Relaxed structures: ZrPtSe2Te2

In ZrPtSe2Te2, every Pt atom was replaced by Mo, Sn or Ta. Each began in the structure of ZrPtSe2Te2, and the atoms and the lattice relaxed within its symmetry.

ZrPtSe2Te2 (P3m1), relaxed in r2SCAN+rVV10 (our DFT code):
{"group": "P3m1", "cell": {"a": 3.872, "c": 11.942}, "sites": [["Pt", "1a", 0, 0, 0.0046], ["Se", "1b", "1/3", "2/3", 0.1115], ["Se", "1b", "1/3", "2/3", 0.6346], ["Te", "1c", "2/3", "1/3", 0.3534], ["Te", "1c", "2/3", "1/3", 0.8875], ["Zr", "1a", 0, 0, 0.5083]]}

ZrPtSe2Te2 (P3m1), relaxed in LDA (GPAW):
{"group": "P3m1", "cell": {"a": 3.806, "c": 11.223}, "sites": [["Pt", "1a", 0, 0, 0.0062], ["Se", "1b", "1/3", "2/3", 0.1186], ["Se", "1b", "1/3", "2/3", 0.6426], ["Te", "1c", "2/3", "1/3", 0.3433], ["Te", "1c", "2/3", "1/3", 0.8819], ["Zr", "1a", 0, 0, 0.5074]]}

ZrPtSe2Te2 (P3m1), relaxed in SCAN+rVV10 (VASP):
{"group": "P3m1", "cell": {"a": 3.856, "c": 11.962}, "sites": [["Pt", "1a", 0, 0, 0.0039], ["Se", "1b", "1/3", "2/3", 0.1095], ["Se", "1b", "1/3", "2/3", 0.6353], ["Te", "1c", "2/3", "1/3", 0.3531], ["Te", "1c", "2/3", "1/3", 0.8894], ["Zr", "1a", 0, 0, 0.5088]]}

ZrMoSe2Te2 (P3m1), unstable to distortion according to a learned potential, relaxed in r2SCAN+rVV10 (our DFT code):
{"group": "P3m1", "cell": {"a": 3.661, "c": 13.004}, "sites": [["Mo", "1a", 0, 0, 0.0099], ["Se", "1b", "1/3", "2/3", 0.1223], ["Se", "1b", "1/3", "2/3", 0.6308], ["Te", "1c", "2/3", "1/3", 0.3571], ["Te", "1c", "2/3", "1/3", 0.872], ["Zr", "1a", 0, 0, 0.5079]]}

ZrMoSe2Te2 (P3m1), unstable to distortion according to a learned potential, relaxed in rVV10 (our DFT code):
{"group": "P3m1", "cell": {"a": 3.707, "c": 13.039}, "sites": [["Mo", "1a", 0, 0, 0.0095], ["Se", "1b", "1/3", "2/3", 0.1239], ["Se", "1b", "1/3", "2/3", 0.6329], ["Te", "1c", "2/3", "1/3", 0.3559], ["Te", "1c", "2/3", "1/3", 0.8692], ["Zr", "1a", 0, 0, 0.5085]]}

ZrMoSe2Te2 (P3m1), unstable to distortion according to a learned potential, relaxed in LDA (GPAW):
{"group": "P3m1", "cell": {"a": 3.552, "c": 12.461}, "sites": [["Mo", "1a", 0, 0, 0.0092], ["Se", "1b", "1/3", "2/3", 0.1291], ["Se", "1b", "1/3", "2/3", 0.6387], ["Te", "1c", "2/3", "1/3", 0.3499], ["Te", "1c", "2/3", "1/3", 0.8649], ["Zr", "1a", 0, 0, 0.5082]]}

ZrMoSe2Te2 (P3m1), unstable to distortion according to a learned potential, relaxed in SCAN+rVV10 (VASP):
{"group": "P3m1", "cell": {"a": 3.631, "c": 13.116}, "sites": [["Mo", "1a", 0, 0, 0.0077], ["Se", "1b", "1/3", "2/3", 0.1205], ["Se", "1b", "1/3", "2/3", 0.6325], ["Te", "1c", "2/3", "1/3", 0.3588], ["Te", "1c", "2/3", "1/3", 0.8709], ["Zr", "1a", 0, 0, 0.5096]]}

ZrSnSe2Te2 (P3m1), relaxed in LDA (GPAW):
{"group": "P3m1", "cell": {"a": 3.831, "c": 12.435}, "sites": [["Se", "1b", "1/3", "2/3", 0.1374], ["Se", "1b", "1/3", "2/3", 0.6249], ["Sn", "1a", 0, 0, 0.0109], ["Te", "1c", "2/3", "1/3", 0.3582], ["Te", "1c", "2/3", "1/3", 0.8621], ["Zr", "1a", 0, 0, 0.5064]]}

ZrSnSe2Te2 (P3m1), relaxed in SCAN+rVV10 (VASP):
{"group": "P3m1", "cell": {"a": 3.925, "c": 13.036}, "sites": [["Se", "1b", "1/3", "2/3", 0.1277], ["Se", "1b", "1/3", "2/3", 0.6203], ["Sn", "1a", 0, 0, 0.0076], ["Te", "1c", "2/3", "1/3", 0.367], ["Te", "1c", "2/3", "1/3", 0.8688], ["Zr", "1a", 0, 0, 0.5087]]}

ZrTaSe2Te2 (P3m1), relaxed in rVV10 (our DFT code):
{"group": "P3m1", "cell": {"a": 3.765, "c": 13.133}, "sites": [["Se", "1b", "1/3", "2/3", 0.1242], ["Se", "1b", "1/3", "2/3", 0.631], ["Ta", "1a", 0, 0, 0.0076], ["Te", "1c", "2/3", "1/3", 0.3604], ["Te", "1c", "2/3", "1/3", 0.8668], ["Zr", "1a", 0, 0, 0.5099]]}

ZrTaSe2Te2 (P3m1), relaxed in LDA (GPAW):
{"group": "P3m1", "cell": {"a": 3.611, "c": 12.622}, "sites": [["Se", "1b", "1/3", "2/3", 0.1286], ["Se", "1b", "1/3", "2/3", 0.636], ["Ta", "1a", 0, 0, 0.0076], ["Te", "1c", "2/3", "1/3", 0.3557], ["Te", "1c", "2/3", "1/3", 0.8623], ["Zr", "1a", 0, 0, 0.5098]]}

ZrTaSe2Te2 (P3m1), relaxed in SCAN+rVV10 (VASP):
{"group": "P3m1", "cell": {"a": 3.701, "c": 13.193}, "sites": [["Se", "1b", "1/3", "2/3", 0.1209], ["Se", "1b", "1/3", "2/3", 0.6295], ["Ta", "1a", 0, 0, 0.0073], ["Te", "1c", "2/3", "1/3", 0.3624], ["Te", "1c", "2/3", "1/3", 0.8698], ["Zr", "1a", 0, 0, 0.5101]]}

ZrTaSe2Te2 (P3m1), held on the lattice of ZrPtSe2Te2, relaxed in r2SCAN+rVV10 (our DFT code):
{"group": "P3m1", "cell": {"a": 3.872, "c": 11.942}, "sites": [["Se", "1b", "1/3", "2/3", 0.1271], ["Se", "1b", "1/3", "2/3", 0.6328], ["Ta", "1a", 0, 0, 0.0092], ["Te", "1c", "2/3", "1/3", 0.3567], ["Te", "1c", "2/3", "1/3", 0.8647], ["Zr", "1a", 0, 0, 0.5095]]}

ZrTaSe2Te2 (P3m1), held on the lattice of ZrPtSe2Te2, relaxed in rVV10 (our DFT code):
{"group": "P3m1", "cell": {"a": 3.934, "c": 11.888}, "sites": [["Se", "1b", "1/3", "2/3", 0.1288], ["Se", "1b", "1/3", "2/3", 0.6343], ["Ta", "1a", 0, 0, 0.0092], ["Te", "1c", "2/3", "1/3", 0.3552], ["Te", "1c", "2/3", "1/3", 0.8627], ["Zr", "1a", 0, 0, 0.5097]]}

ZrTaSe2Te2 (P3m1), held on the lattice of ZrPtSe2Te2, relaxed in LDA (GPAW):
{"group": "P3m1", "cell": {"a": 3.806, "c": 11.225}, "sites": [["Se", "1b", "1/3", "2/3", 0.1337], ["Se", "1b", "1/3", "2/3", 0.6396], ["Ta", "1a", 0, 0, 0.0094], ["Te", "1c", "2/3", "1/3", 0.3499], ["Te", "1c", "2/3", "1/3", 0.8581], ["Zr", "1a", 0, 0, 0.5093]]}

ZrTaSe2Te2 (P3m1), held on the lattice of ZrPtSe2Te2, relaxed in SCAN+rVV10 (VASP):
{"group": "P3m1", "cell": {"a": 3.856, "c": 11.962}, "sites": [["Se", "1b", "1/3", "2/3", 0.1266], ["Se", "1b", "1/3", "2/3", 0.6334], ["Ta", "1a", 0, 0, 0.0093], ["Te", "1c", "2/3", "1/3", 0.3561], ["Te", "1c", "2/3", "1/3", 0.865], ["Zr", "1a", 0, 0, 0.5096]]}
